Computed properties of Cs4RbAuO2Te (P4/mmm)

Cs4RbAuO2Te was modelled from Cs4RbCuO2Se (P4/mmm) by replacing Cu by Au, then replacing Se by Te.

How was it computed?
We optimised the atoms and lattice with plane-wave r2SCAN in VASP, keeping the symmetry. For comparison we relaxed it with the hybrid HSE06 (VASP), PBEsol (VASP) and the machine-learned potential SevenNet-0.

Computing times, on virtual CPUs of a shared AMD EPYC server
Method | k-points | One run
r2SCAN (VASP) | 5×5×3 | 3.2 min on 2 CPUs
PBEsol (VASP) | 5×5×3 | 2.9 min on 1 CPU
rSCAN (VASP) | 5×5×3 | 3.8 min on 2 CPUs
TASK (VASP) | 5×5×3 | 3 min on 2 CPUs
RS-DDH (VASP) | 3×3×2 | 4.1 min on 6 CPUs
HSE06 (VASP) | 3×3×2 | 3.6 min on 16 CPUs
SevenNet-0 | n/a | under 1 s on 1 CPU
One run is the wall time to compute the 9-atom cell from scratch, at fixed geometry with those k-points, plus any analysis of its bands, orbitals and charges, which differs between methods. One run of RS-DDH (VASP) leaves out the run for its permittivity. Semilocal runs correct the energies, forces and stresses of HSE06 (VASP) for a coarse k-mesh, and a single run's time leaves them out.

Spin-orbit coupling is left out of the properties listed below, though the crystal holds Te. The HSE06 k-mesh is coarse, which can put its gap about 0.05 eV off.

What does the calculation predict?
Property | r2SCAN | HSE06 | PBEsol | SevenNet-0
Band gap (eV) | 1.39 | 2.23 | 1.19 | n/a
Formation energy (eV/atom) | −1.194 | −1.048 | −1.061 | −1.047
Volume per atom (Å³) | 38.21 | 38.45 | 36.75 | 39.51
Bulk modulus (GPa) | 20 | n/a | 21 | 16
Shear modulus (GPa) | 9 | n/a | 8 | 7
Debye temperature from elasticity (K) | 134 | n/a | 132 | 118
Highest TO phonon at Γ (cm⁻¹) | n/a | n/a | 576 | 542

In r2SCAN the valence edge is mainly O p and Au d. The hybrid RS-DDH in the program VASP disagrees on the band gap, giving 3.10 eV. TASK in the program VASP disagrees on the band gap, giving 2.94 eV.

What is known of its stability?
At 0 K, PBEsol finds no imaginary vibration at the zone centre, though SevenNet-0 finds a vibration that is very soft or unstable.

Where are the atoms?
Tetragonal, P4/mmm (No. 123), with a = 6.008 Å, c = 9.528 Å
O 2g (0, 0, 0.289)
Au 1b (0, 0, 1/2)
Te 1c (1/2, 1/2, 0)
Rb 1a (0, 0, 0)
Cs 4i (0, 1/2, 0.268)

Cs has 2 O at 3.01 and 2 Te at 3.94 Å.